Relaxed structures: Mg2ZnO3

Films of Mg2ZnO3 were cut with (100) or (110) faces. Each has the bulk's composition, and bare surfaces. Indices refer to the conventional cell of the ordered crystal (Cmc21). On the hexagonal axes of the simpler crystal in which Mg and Zn aren't told apart, (100) is of the type {11-20} and (110) is of the type {11-20}. The in-plane lattice was held at the bulk's, and all atoms relaxed.

Mg2ZnO3 (Cmc21), relaxed in HSE06 (VASP):
{"group": "Cmc2_1", "cell": {"a": 9.799, "b": 5.655, "c": 5.144}, "sites": [["Mg", "8b", 0.1665, 0.1676, 0.0003], ["O", "4a", 0, 0.3315, 0.1128], ["O", "8b", 0.1683, 0.1643, 0.6155], ["Zn", "4a", 0, 0.3321, 0.5024]]}

The (100) surface of Mg2ZnO3 (Cmc21), 9.8 Å film, relaxed in HSE06 (VASP):
24
Lattice="5.6554 0 0 0 5.1445 0 0 0 21.1809" pbc="T T F"
O 3.753 0.617 6.501
O 1.902 3.189 6.501
Mg 3.661 2.498 6.654
Mg 1.995 5.07 6.654
Zn 4.709 0.027 8.097
O 0.954 0.592 8.135
Zn 0.946 2.599 8.097
O 4.701 3.165 8.135
Mg 1.879 0.017 9.785
O 3.76 0.607 9.781
Mg 3.776 2.589 9.785
O 1.896 3.179 9.781
Mg 4.707 0.017 11.396
O 0.932 0.607 11.4
Mg 0.949 2.589 11.396
O 4.723 3.179 11.4
O 3.782 0.592 13.046
O 1.874 3.165 13.046
Zn 1.881 0.027 13.084
Zn 3.774 2.599 13.084
Mg 0.833 2.498 14.527
Mg 4.823 5.07 14.527
O 0.925 0.617 14.68
O 4.73 3.189 14.68

The (100) surface of Mg2ZnO3 (Cmc21), 9.8 Å film, relaxed in PBEsol (VASP):
24
Lattice="5.651 0 0 0 5.1421 0 0 0 21.1809" pbc="T T F"
O 3.758 0.605 6.49
O 1.893 3.176 6.49
Mg 3.668 2.498 6.653
Mg 1.983 5.069 6.653
Zn 4.697 0.03 8.096
O 0.938 0.601 8.136
Zn 0.954 2.601 8.096
O 4.713 3.172 8.136
Mg 1.871 0.018 9.781
O 3.757 0.603 9.774
Mg 3.78 2.589 9.781
O 1.894 3.174 9.774
Mg 4.696 0.018 11.4
O 0.931 0.603 11.407
Mg 0.955 2.589 11.4
O 4.72 3.174 11.407
O 3.764 0.601 13.045
O 1.887 3.172 13.045
Zn 1.872 0.03 13.085
Zn 3.779 2.601 13.085
Mg 0.843 2.498 14.528
Mg 4.808 5.069 14.528
O 0.932 0.605 14.691
O 4.719 3.176 14.691

The (100) surface of Mg2ZnO3 (Cmc21), 9.8 Å film, relaxed in r2SCAN (VASP):
24
Lattice="5.643 0 0 0 5.1328 0 0 0 21.1809" pbc="T T F"
O 3.749 0.609 6.504
O 1.894 3.176 6.504
Mg 3.662 2.496 6.651
Mg 1.981 5.062 6.651
Zn 4.697 0.029 8.105
O 0.949 0.592 8.14
Zn 0.946 2.595 8.105
O 4.694 3.159 8.14
Mg 1.874 0.017 9.785
O 3.751 0.605 9.781
Mg 3.769 2.583 9.785
O 1.892 3.171 9.781
Mg 4.695 0.017 11.396
O 0.93 0.605 11.4
Mg 0.948 2.583 11.396
O 4.713 3.171 11.4
O 3.771 0.592 13.041
O 1.872 3.159 13.041
Zn 1.876 0.029 13.076
Zn 3.767 2.595 13.076
Mg 0.84 2.496 14.53
Mg 4.803 5.062 14.53
O 0.927 0.609 14.677
O 4.716 3.176 14.677

The (100) surface of Mg2ZnO3 (Cmc21), 9.8 Å film, relaxed in LDA (SIESTA):
24
Lattice="5.6353 0 0 0 5.0597 0 0 0 21.1809" pbc="T T F"
O 3.759 0.576 6.494
O 1.876 3.106 6.494
Mg 3.672 2.477 6.65
Mg 1.963 5.007 6.65
Zn 4.681 0.037 8.108
O 0.925 0.586 8.146
Zn 0.955 2.567 8.108
O 4.71 3.116 8.146
Mg 1.863 0.028 9.78
O 3.748 0.58 9.77
Mg 3.773 2.558 9.78
O 1.887 3.11 9.77
Mg 4.68 0.028 11.401
O 0.93 0.58 11.411
Mg 0.955 2.558 11.401
O 4.705 3.11 11.411
O 3.743 0.586 13.035
O 1.892 3.116 13.035
Zn 1.863 0.037 13.073
Zn 3.772 2.567 13.073
Mg 0.855 2.477 14.531
Mg 4.781 5.007 14.531
O 0.942 0.576 14.686
O 4.694 3.106 14.686

The (110) surface of Mg2ZnO3 (Cmc21), 9.8 Å film, relaxed in HSE06 (VASP):
24
Lattice="5.1445 0 0 0 5.6571 0 0 0 21.1693" pbc="T T F"
O 3.209 1.872 6.54
O 0.62 3.778 6.53
Mg 5.087 2.016 6.62
Zn 2.472 3.588 6.747
O 0.609 0.947 8.099
Mg 2.586 0.918 8.108
Mg 0.013 4.734 8.093
O 3.187 4.715 8.171
Zn 0.02 1.9 9.764
O 3.157 1.878 9.754
O 0.604 3.804 9.75
Mg 2.585 3.76 9.797
Zn 2.592 0.937 11.406
O 0.585 0.959 11.415
Mg 0.012 4.734 11.372
O 3.177 4.69 11.419
O 0.614 3.78 12.998
Mg 0.013 1.919 13.062
O 3.181 1.89 13.07
Mg 2.585 3.761 13.076
Zn 5.045 4.906 14.423
Mg 2.515 0.821 14.549
O 0.637 0.965 14.63
O 3.192 4.717 14.639

The (110) surface of Mg2ZnO3 (Cmc21), 9.8 Å film, relaxed in PBEsol (VASP):
24
Lattice="5.1421 0 0 0 5.6538 0 0 0 21.1693" pbc="T T F"
O 3.201 1.867 6.531
O 0.624 3.792 6.51
Mg 5.089 2.02 6.608
Zn 2.461 3.57 6.775
Mg 2.586 0.918 8.114
O 0.605 0.952 8.102
Mg 0.014 4.729 8.089
O 3.184 4.708 8.176
O 0.602 3.796 9.747
Zn 0.021 1.899 9.759
O 3.165 1.868 9.765
Mg 2.585 3.75 9.804
Zn 2.592 0.936 11.41
O 0.594 0.967 11.404
Mg 0.014 4.739 11.366
O 3.173 4.693 11.423
O 0.613 3.782 12.994
Mg 0.014 1.918 13.055
O 3.176 1.884 13.068
Mg 2.585 3.76 13.08
Zn 5.032 4.919 14.394
Mg 2.518 0.815 14.561
O 0.63 0.968 14.638
O 3.195 4.697 14.659

The (110) surface of Mg2ZnO3 (Cmc21), 9.8 Å film, relaxed in r2SCAN (VASP):
24
Lattice="5.1328 0 0 0 5.6457 0 0 0 21.1693" pbc="T T F"
O 3.196 1.859 6.544
O 0.614 3.769 6.531
Mg 5.078 2.001 6.611
Zn 2.46 3.569 6.77
O 0.606 0.944 8.104
Mg 2.58 0.911 8.116
Mg 0.013 4.721 8.096
O 3.179 4.7 8.181
O 0.606 3.795 9.75
Zn 0.025 1.896 9.763
O 3.155 1.87 9.758
Mg 2.582 3.747 9.804
Zn 2.592 0.935 11.406
O 0.588 0.962 11.412
Mg 0.016 4.73 11.366
O 3.172 4.682 11.419
O 0.613 3.777 12.988
Mg 0.014 1.92 13.053
O 3.173 1.888 13.066
Mg 2.579 3.756 13.073
Zn 5.026 4.908 14.399
Mg 2.511 0.83 14.559
O 0.63 0.972 14.625
O 3.18 4.708 14.638

The (110) surface of Mg2ZnO3 (Cmc21), 9.8 Å film, relaxed in LDA (SIESTA):
24
Lattice="5.0597 0 0 0 5.6386 0 0 0 21.1693" pbc="T T F"
O 3.127 1.849 6.527
O 0.605 3.777 6.509
Mg 5.021 1.992 6.599
Zn 2.439 3.563 6.788
O 0.581 0.944 8.119
Mg 2.555 0.915 8.127
Mg 0.026 4.703 8.096
O 3.122 4.689 8.186
O 0.582 3.772 9.749
Zn 0.028 1.888 9.761
O 3.109 1.86 9.772
Mg 2.555 3.736 9.812
Zn 2.558 0.94 11.408
O 0.58 0.968 11.397
Mg 0.025 4.73 11.357
O 3.112 4.695 11.42
Mg 0.025 1.912 13.042
O 0.592 3.777 12.984
O 3.111 1.884 13.05
Mg 2.556 3.764 13.074
Zn 4.969 4.903 14.382
Mg 2.491 0.836 14.57
O 0.597 0.979 14.643
O 3.135 4.69 14.66
